Relaxed structures: Mg3ZnSi2O8

In Mg3ZnSi2O8, one O atom in 16 (3-fold site) was replaced by N, S or Cl. All runs used one cell of 28 atoms, in which the atoms and the lattice relaxed.

N substituting for O (3-fold site) in Mg3ZnSi2O8 (R-3m), 1 in 16, spin-polarized, relaxed in r2SCAN:
28
Lattice="-2.876 4.9814 0 5.7717 0.0114 0.0168 2.8617 1.6522 -9.2336" pbc="T T T"
Si 2.873 4.98 -8.653
O 5.755 3.323 -8.134
O 2.867 3.412 -8.09
O 1.512 5.758 -8.09
O 4.23 5.763 -8.083
Mg 4.305 2.486 -6.917
Mg 7.192 2.496 -6.911
Mg 5.757 4.98 -6.911
O 2.849 1.645 -5.725
O 5.743 1.565 -5.735
O 1.509 4.192 -5.733
O 4.227 4.191 -5.735
Si 2.867 4.976 -5.157
Zn -0.006 3.317 -4.593
Si 2.851 1.646 -4.063
O 1.506 2.434 -3.483
N 4.258 2.459 -3.483
O 2.886 4.987 -3.507
O -0.015 5.069 -3.483
Mg 0.03 1.662 -2.309
Mg -1.421 4.177 -2.309
Mg 1.453 4.16 -2.314
O 1.538 0.888 -1.122
O 4.253 0.896 -1.132
O 2.902 3.235 -1.132
O 0.021 3.333 -1.073
Si 2.895 1.671 -0.562
Zn 0.002 0.001 0

N substituting for O (3-fold site) in Mg3ZnSi2O8 (R-3m), 1 in 16, spin-polarized, relaxed in PBEsol:
28
Lattice="-2.8751 4.9798 0 5.7677 0.0101 0.0266 2.8439 1.6419 -9.2769" pbc="T T T"
Zn 2.843 1.641 -9.272
Si 2.857 4.969 -8.687
O 5.735 3.311 -8.163
O 2.847 3.396 -8.124
O 1.489 5.748 -8.124
O 4.216 5.754 -8.111
Mg 4.284 2.473 -6.948
Mg 7.169 2.482 -6.933
Mg 5.734 4.967 -6.933
O 5.723 1.549 -5.774
O 2.827 1.632 -5.761
O 4.203 4.182 -5.774
O 1.475 4.172 -5.749
Si 2.845 4.963 -5.186
Zn 5.719 3.302 -4.586
Si 2.858 1.65 -4.091
O 1.51 2.442 -3.498
N 4.269 2.465 -3.503
O 2.885 4.986 -3.521
O -0.005 5.067 -3.498
Mg 0.029 1.674 -2.297
Mg -1.411 4.168 -2.297
Mg 1.453 4.159 -2.321
O 1.536 0.887 -1.124
O 4.259 0.887 -1.122
O 2.898 3.245 -1.122
O 0.027 3.336 -1.07
Si 2.896 1.672 -0.555

S substituting for O (3-fold site) in Mg3ZnSi2O8 (R-3m), 1 in 16, relaxed in r2SCAN:
28
Lattice="-2.9105 5.0411 0 5.8817 0.0351 0.0565 2.8599 1.6511 -9.3571" pbc="T T T"
Zn 5.796 6.707 -9.25
Si 2.894 5.031 -8.726
O 2.874 3.438 -8.197
O 5.826 3.364 -8.205
O 1.504 5.811 -8.197
O 4.259 5.819 -8.175
Mg 4.332 2.501 -6.96
Mg 7.257 2.512 -7.008
Mg 5.804 5.028 -7.008
O 5.823 1.549 -5.871
O 4.253 4.269 -5.871
O 2.767 1.598 -5.846
O 1.535 4.247 -5.823
Si 2.917 5.045 -5.243
Zn 0.093 3.414 -4.745
Si 2.682 1.549 -4.196
O 2.942 5.059 -3.568
O 1.47 2.433 -3.526
S 4.353 2.513 -3.525
O -0.068 5.098 -3.526
Mg 1.523 4.24 -2.345
Mg 0.131 1.689 -2.174
Mg -1.382 4.31 -2.174
O 1.634 0.943 -1.077
O 4.357 0.912 -1.053
O 2.968 3.318 -1.053
O 0.069 3.401 -1.034
Si 2.998 1.731 -0.512

S substituting for O (3-fold site) in Mg3ZnSi2O8 (R-3m), 1 in 16, relaxed in PBEsol:
28
Lattice="-2.9149 5.0487 0 5.8908 0.0353 0.0575 2.8628 1.6528 -9.3612" pbc="T T T"
Zn 5.803 6.716 -9.253
Si 2.897 5.039 -8.731
O 2.878 3.439 -8.199
O 5.834 3.368 -8.203
O 1.502 5.822 -8.199
O 4.268 5.83 -8.178
Mg 4.338 2.504 -6.96
Mg 7.267 2.516 -7.01
Mg 5.813 5.035 -7.01
O 2.771 1.6 -5.856
O 5.831 1.554 -5.874
O 4.261 4.273 -5.874
O 1.534 4.251 -5.825
Si 2.921 5.052 -5.24
Zn 0.092 3.419 -4.747
Si 2.681 1.548 -4.201
O 2.95 5.069 -3.559
O 1.468 2.44 -3.525
S 4.359 2.517 -3.53
O -0.068 5.1 -3.525
Mg 1.525 4.246 -2.347
Mg 0.129 1.69 -2.173
Mg -1.387 4.315 -2.173
O 1.634 0.943 -1.076
O 4.368 0.911 -1.056
O 2.973 3.327 -1.056
O 0.071 3.407 -1.041
Si 3.004 1.735 -0.511

Cl substituting for O (3-fold site) in Mg3ZnSi2O8 (R-3m), 1 in 16, relaxed in r2SCAN:
28
Lattice="-2.9399 5.0921 0 5.9713 0.0528 0.0481 2.9217 1.6869 -9.303" pbc="T T T"
Zn 5.897 6.799 -9.209
Si 2.962 5.105 -8.651
O 5.956 3.438 -8.178
O 2.952 3.514 -8.135
O 1.579 5.892 -8.135
O 4.337 5.899 -8.127
Mg 4.439 2.563 -6.968
Mg 7.399 2.578 -7.004
Mg 5.932 5.119 -7.004
O 2.822 1.629 -5.787
O 5.935 1.614 -5.797
O 1.632 4.337 -5.811
O 4.365 4.333 -5.797
Si 3 5.127 -5.234
Zn 0.189 3.504 -4.753
Si 2.592 1.497 -4.175
O 1.469 2.462 -3.49
Cl 4.378 2.527 -3.546
O -0.073 5.133 -3.49
O 3.003 5.128 -3.543
Mg 1.564 4.298 -2.278
Mg 0.139 1.699 -2.1
Mg -1.399 4.363 -2.1
O 1.698 0.98 -1.095
O 4.407 0.966 -1.117
O 3.041 3.334 -1.117
O 0.067 3.433 -1.035
Si 3.052 1.762 -0.544

Cl substituting for O (3-fold site) in Mg3ZnSi2O8 (R-3m), 1 in 16, relaxed in PBEsol:
28
Lattice="-2.9428 5.097 0 5.9739 0.051 0.0465 2.925 1.6888 -9.3158" pbc="T T T"
Zn 5.902 6.805 -9.224
Si 2.966 5.11 -8.665
O 5.959 3.441 -8.186
O 2.956 3.511 -8.148
O 1.576 5.902 -8.148
O 4.347 5.908 -8.138
Mg 4.443 2.565 -6.978
Mg 7.407 2.582 -7.015
Mg 5.94 5.123 -7.015
O 2.829 1.634 -5.804
O 5.943 1.624 -5.803
O 1.631 4.34 -5.82
O 4.377 4.335 -5.803
Si 3.005 5.133 -5.237
Zn 0.184 3.504 -4.76
Si 2.576 1.487 -4.189
Cl 4.371 2.524 -3.556
O 1.461 2.473 -3.493
O -0.071 5.126 -3.493
O 3.011 5.136 -3.539
Mg 1.563 4.3 -2.284
Mg 0.134 1.7 -2.105
Mg -1.404 4.364 -2.105
O 1.692 0.977 -1.095
O 4.415 0.963 -1.121
O 3.042 3.342 -1.121
O 0.067 3.437 -1.041
Si 3.053 1.763 -0.545
